Relaxed structures: GaAl4As5

Films of GaAl4As5 with (100) faces were cut to different thicknesses. Each has the bulk's composition, and bare surfaces. Indices refer to the conventional cell of the ordered crystal (I-4). On the cubic axes of the simpler crystal in which Al and Ga aren't told apart, (100) is of the type {310}. The in-plane lattice was held at the bulk's, and all atoms relaxed.

GaAl4As5 (I-4), relaxed in PBEsol (GPAW):
{"group": "I-4", "cell": {"a": 8.99, "c": 5.686}, "sites": [["Al", "8g", 0.0999, 0.8, 0.2503], ["As", "2b", 0, 0, 0.5], ["As", "8g", 0.1002, 0.2995, 0.0004], ["Ga", "2d", 0, 0.5, 0.75]]}

The (100) surface of GaAl4As5 (I-4), 4.5 Å film, relaxed in PBEsol (GPAW):
10
Lattice="8.9904 0 0 0 5.6859 0 0 0 16.6054" pbc="T T F"
As 8.622 4.778 6.37
Al 3.961 2.514 7.054
As 1.422 2.897 7.244
Al 6.333 4.199 7.499
As 4.495 0.299 8.303
Ga 0 0.776 8.303
Al 2.657 4.199 9.107
As 7.569 2.897 9.362
Al 5.03 2.514 9.552
As 0.369 4.778 10.236

The (100) surface of GaAl4As5 (I-4), 9.0 Å film, relaxed in PBEsol (GPAW):
20
Lattice="8.9904 0 0 0 5.6859 0 0 0 21.1007" pbc="T T F"
As 8.652 4.945 6.593
Al 4.123 2.525 7.276
As 1.406 3.11 7.292
Al 6.423 4.211 7.635
As 4.445 0.08 8.094
Ga 0.031 1.173 8.239
Al 2.594 4.347 9.127
As 7.19 2.541 9.276
Al 5.304 1.212 10.136
As 0.91 0.022 10.259
As 3.586 2.865 10.841
Al 8.181 4.055 10.965
As 6.296 5.384 11.825
Al 1.901 1.504 11.973
Ga 4.465 4.016 12.861
As 0.05 2.923 13.007
Al 7.062 1.368 13.465
As 3.089 0.267 13.808
Al 0.372 5.368 13.825
As 4.833 2.102 14.508

The (100) surface of GaAl4As5 (I-4), 13.5 Å film, relaxed in PBEsol (GPAW):
30
Lattice="8.9904 0 0 0 5.6859 0 0 0 25.596" pbc="T T F"
As 8.668 4.975 6.551
Al 4.104 2.538 7.193
As 1.425 3.129 7.274
Al 6.422 4.252 7.586
As 4.432 0.088 8.105
Ga 0.028 1.211 8.211
As 7.195 2.626 9.25
Al 2.624 4.294 9.172
Al 5.324 1.291 10.091
As 0.917 0.017 10.184
As 3.584 2.811 10.954
Al 8.115 4.187 10.953
As 6.286 5.597 11.871
Al 1.82 1.411 11.967
As 0 2.827 12.798
Ga 4.495 4.187 12.798
Al 7.17 1.411 13.629
As 2.704 5.597 13.725
As 5.407 2.811 14.642
Al 0.875 4.187 14.643
As 8.074 0.017 15.412
Al 3.666 1.291 15.505
As 1.795 2.626 16.346
Al 6.366 4.294 16.424
Ga 8.962 1.211 17.385
As 4.558 0.088 17.491
Al 2.569 4.252 18.01
As 7.566 3.129 18.322
Al 4.887 2.538 18.403
As 0.322 4.975 19.045

The (100) surface of GaAl4As5 (I-4), 18.0 Å film, relaxed in PBEsol (GPAW):
40
Lattice="8.9904 0 0 0 5.6859 0 0 0 30.0913" pbc="T T F"
As 8.67 4.979 6.541
Al 4.111 2.55 7.193
As 1.429 3.133 7.271
Al 6.42 4.263 7.579
As 4.444 0.113 8.12
Ga 0.027 1.212 8.204
As 7.202 2.638 9.242
Al 2.628 4.315 9.159
Al 5.338 1.315 10.109
As 0.91 0.018 10.18
As 3.585 2.846 10.944
Al 8.118 4.175 10.963
Al 1.816 1.441 11.936
As 6.308 5.605 11.879
As 8.98 2.814 12.819
Ga 4.495 4.223 12.792
Al 7.188 1.361 13.686
As 2.706 5.664 13.704
As 5.399 2.794 14.589
Al 0.897 4.243 14.593
Al 3.598 1.4 15.498
As 8.087 5.637 15.503
As 1.79 2.822 16.387
Al 6.297 4.204 16.405
Ga 0 1.38 17.3
As 4.505 5.657 17.272
As 7.178 2.762 18.212
Al 2.679 4.284 18.156
As 0.91 0.003 19.147
Al 5.368 1.332 19.128
As 3.585 2.861 19.911
Al 8.148 4.158 19.982
As 6.283 5.481 20.85
Al 1.868 1.472 20.932
Ga 4.468 4.055 21.887
As 0.051 2.956 21.971
Al 7.066 1.42 22.512
As 3.066 0.29 22.821
Al 0.384 5.393 22.898
As 4.816 2.136 23.551
